Crystal record: Cs3BiSbBr9 (P3m1)

The starting structure is that of Cs3Sb2Br9 (P-3m1), with half of the Sb replaced by Bi in one ordered arrangement.

How was it computed?
The geometry is from PBE (VASP, 450 eV cutoff) under symmetry constraints. Single-point runs followed with the hybrid HSE06@PBE (GPAW).

Computing times, on virtual CPUs of a shared server
Method | k-points | One run
PBE (VASP) | 4×4×3 | not given
HSE06@PBE (GPAW) | 2×2×2 | 2.5 min on 4 CPUs
One run is the wall time to compute the 14-atom cell from scratch, at fixed geometry with those k-points, plus any analysis of its bands, orbitals and charges, which differs between methods.

Spin-orbit coupling is left out of the properties listed below, though the crystal holds Bi. The formation energy's elemental references include the Br2 molecule.

Where are the atoms?
The crystal is trigonal (P3m1). Its primitive cell in extended XYZ format, in Å:
14
Lattice="7.0878 0 -4.0922 -7.0878 0 -4.0922 0 10.0203 0" pbc="T T T"
Br 3.526 6.67 -6.107
Br -4.849 3.337 -4.092
Br 3.526 6.67 -2.078
Br 1.183 0.019 -6.135
Br -1.12 3.337 -1.939
Br -1.12 3.337 -6.245
Br 0.036 6.67 -4.092
Br 4.722 0.019 -4.092
Br 1.183 0.019 -2.049
Sb 0 1.878 0
Cs 0 6.715 0
Cs 2.363 3.383 -4.092
Cs -2.363 9.875 -4.092
Bi 2.363 8.191 -4.092

What does the calculation predict?
Property | Method and value
Band gap (eV) | PBE gives 2.32, HSE06@PBE gives 2.97
Formation energy (eV/atom) | PBE gives −1.330
Volume per atom (Å³) | PBE gives 41.52

In PBE the gap is direct; the valence edge is mainly Br p; the conduction edge is mainly Bi p, Sb p and Br p. The machine-learned potential PET-OMAD-S disagrees on the volume per atom, giving 37.40 Å³.

What has been measured?
The measured optical gap is 2.47 eV (Stroyuk et al., 2025; the middle of 3 reports; on samples of about this composition whose sites are disordered; an optical onset is not the band gap), while HSE06@PBE gives 2.97 eV.

What is known of its stability?
At 0 K, the machine-learned potential PET-OMAD-S finds a vibration that is very soft or unstable.